Relaxed structures: MgZn3O4

One point defect at a time was put into MgZn3O4: O vacancy (next to 6 Zn); Mg-on-Zn antisite; F interstitial. The perfect cell has 32 atoms. Its lattice was held, and the atoms relaxed.

A neutral O vacancy (next to 6 Zn) in MgZn3O4 (Pm-3m), 32-atom cell, relaxed in PBE:
{"group": "Im-3m", "cell": {"a": 8.626}, "sites": [["Mg", "8c", 0.25, 0.25, 0.25], ["O", "6b", 0, 0, 0.5], ["O", "24h", 0, 0.2496, 0.2496], ["Zn", "12d", 0, 0.25, 0.5], ["Zn", "12e", 0, 0, 0.2419]]}

A neutral F interstitial in MgZn3O4 (Pm-3m), 32-atom cell, spin-polarized, relaxed in PBE:
33
Lattice="-4.3132 4.3132 -4.3132 -4.3132 -4.3132 4.3132 4.3132 4.3132 4.3132" pbc="T T T"
O -2.362 2.343 -2.232
Zn -2.191 4.299 -2.11
O -2.178 6.378 -2.084
Mg -2.101 2.135 -0.056
Zn -4.327 4.224 -0.055
O -4.326 1.988 -0.012
Mg -6.515 2.087 0.034
O -2.15 4.253 -0.007
Zn -0.047 4.299 0.035
O -0.073 6.378 0.021
Mg -2.22 6.303 0.064
O 0.075 2.343 0.205
Zn 0.081 8.453 0.164
O -3.997 3.907 1.841
Zn 1.992 4.14 2.076
O -4.351 -0.079 2.194
O -0.134 -0.046 2.178
Zn -4.317 2.005 2.161
O -2.144 1.988 2.169
Zn -0.064 2.081 2.201
Zn -2.102 4.224 2.171
O -2.217 6.383 2.222
Zn -0.044 6.394 2.22
Zn -2.223 -0.083 2.344
O -0.021 4.267 2.291
O -2.238 4.271 4.294
O -2.138 -0.042 4.395
Mg -2.19 2.087 4.358
O -0.065 2.07 4.374
Zn -0.187 4.23 4.379
F 1.852 3.966 4.618
Zn -0.037 2.113 6.507
O -0.955 0.628 7.425
